Relaxed structures: Ta2CrRu

In Ta2CrRu, every Ru atom was replaced by Co or Cu. Each began in the structure of Ta2CrRu, and the atoms and the lattice relaxed within its symmetry.

Ta2CrRu (Fm-3m), relaxed in GAM (VASP):
{"group": "Fm-3m", "cell": {"a": 6.253}, "sites": [["Cr", "4a", 0, 0, 0], ["Ru", "4b", 0, 0, 0.5], ["Ta", "8c", 0.25, 0.25, 0.25]]}

Ta2CrRu (Fm-3m), relaxed in LAK (VASP):
{"group": "Fm-3m", "cell": {"a": 6.323}, "sites": [["Cr", "4a", 0, 0, 0], ["Ru", "4b", 0, 0, 0.5], ["Ta", "8c", 0.25, 0.25, 0.25]]}

Ta2CrCo (Fm-3m), spin-polarized, relaxed in PBEsol (our DFT code):
{"group": "Fm-3m", "cell": {"a": 6.089}, "sites": [["Co", "4b", 0, 0, 0.5], ["Cr", "4a", 0, 0, 0], ["Ta", "8c", 0.25, 0.25, 0.25]]}

Ta2CrCo (Fm-3m), spin-polarized, relaxed in GAM (VASP):
{"group": "Fm-3m", "cell": {"a": 6.16}, "sites": [["Co", "4b", 0, 0, 0.5], ["Cr", "4a", 0, 0, 0], ["Ta", "8c", 0.25, 0.25, 0.25]]}

Ta2CrCo (Fm-3m), spin-polarized, relaxed in LDA (VASP):
{"group": "Fm-3m", "cell": {"a": 6.038}, "sites": [["Co", "4b", 0, 0, 0.5], ["Cr", "4a", 0, 0, 0], ["Ta", "8c", 0.25, 0.25, 0.25]]}

Ta2CrCo (Fm-3m), spin-polarized, relaxed in LAK (VASP):
{"group": "Fm-3m", "cell": {"a": 6.244}, "sites": [["Co", "4b", 0, 0, 0.5], ["Cr", "4a", 0, 0, 0], ["Ta", "8c", 0.25, 0.25, 0.25]]}

Ta2CrCo (Fm-3m), spin-polarized, relaxed in HSE06 (our DFT code):
{"group": "Fm-3m", "cell": {"a": 6.161}, "sites": [["Co", "4b", 0, 0, 0.5], ["Cr", "4a", 0, 0, 0], ["Ta", "8c", 0.25, 0.25, 0.25]]}

Ta2CrCu (Fm-3m), relaxed in PBEsol (our DFT code):
{"group": "Fm-3m", "cell": {"a": 6.155}, "sites": [["Cr", "4a", 0, 0, 0], ["Cu", "4b", 0, 0, 0.5], ["Ta", "8c", 0.25, 0.25, 0.25]]}

Ta2CrCu (Fm-3m), relaxed in GAM (VASP):
{"group": "Fm-3m", "cell": {"a": 6.228}, "sites": [["Cr", "4a", 0, 0, 0], ["Cu", "4b", 0, 0, 0.5], ["Ta", "8c", 0.25, 0.25, 0.25]]}

Ta2CrCu (Fm-3m), relaxed in LDA (VASP):
{"group": "Fm-3m", "cell": {"a": 6.11}, "sites": [["Cr", "4a", 0, 0, 0], ["Cu", "4b", 0, 0, 0.5], ["Ta", "8c", 0.25, 0.25, 0.25]]}

Ta2CrCu (Fm-3m), relaxed in LAK (VASP):
{"group": "Fm-3m", "cell": {"a": 6.281}, "sites": [["Cr", "4a", 0, 0, 0], ["Cu", "4b", 0, 0, 0.5], ["Ta", "8c", 0.25, 0.25, 0.25]]}

Ta2CrCu (Fm-3m), relaxed in HSE06 (our DFT code):
{"group": "Fm-3m", "cell": {"a": 6.195}, "sites": [["Cr", "4a", 0, 0, 0], ["Cu", "4b", 0, 0, 0.5], ["Ta", "8c", 0.25, 0.25, 0.25]]}

Ta2CrCo (Fm-3m), held on the lattice of Ta2CrRu, spin-polarized, relaxed in r2SCAN (our DFT code):
{"group": "Fm-3m", "cell": {"a": 6.237}, "sites": [["Co", "4b", 0, 0, 0.5], ["Cr", "4a", 0, 0, 0], ["Ta", "8c", 0.25, 0.25, 0.25]]}

Ta2CrCo (Fm-3m), held on the lattice of Ta2CrRu, spin-polarized, relaxed in PBEsol (our DFT code):
{"group": "Fm-3m", "cell": {"a": 6.2}, "sites": [["Co", "4b", 0, 0, 0.5], ["Cr", "4a", 0, 0, 0], ["Ta", "8c", 0.25, 0.25, 0.25]]}

Ta2CrCo (Fm-3m), held on the lattice of Ta2CrRu, spin-polarized, relaxed in GAM (VASP):
{"group": "Fm-3m", "cell": {"a": 6.253}, "sites": [["Co", "4b", 0, 0, 0.5], ["Cr", "4a", 0, 0, 0], ["Ta", "8c", 0.25, 0.25, 0.25]]}

Ta2CrCo (Fm-3m), held on the lattice of Ta2CrRu, spin-polarized, relaxed in LDA (VASP):
{"group": "Fm-3m", "cell": {"a": 6.163}, "sites": [["Co", "4b", 0, 0, 0.5], ["Cr", "4a", 0, 0, 0], ["Ta", "8c", 0.25, 0.25, 0.25]]}

Ta2CrCo (Fm-3m), held on the lattice of Ta2CrRu, spin-polarized, relaxed in LAK (VASP):
{"group": "Fm-3m", "cell": {"a": 6.324}, "sites": [["Co", "4b", 0, 0, 0.5], ["Cr", "4a", 0, 0, 0], ["Ta", "8c", 0.25, 0.25, 0.25]]}

Ta2CrCo (Fm-3m), held on the lattice of Ta2CrRu, spin-polarized, relaxed in HSE06 (our DFT code):
{"group": "Fm-3m", "cell": {"a": 6.227}, "sites": [["Co", "4b", 0, 0, 0.5], ["Cr", "4a", 0, 0, 0], ["Ta", "8c", 0.25, 0.25, 0.25]]}
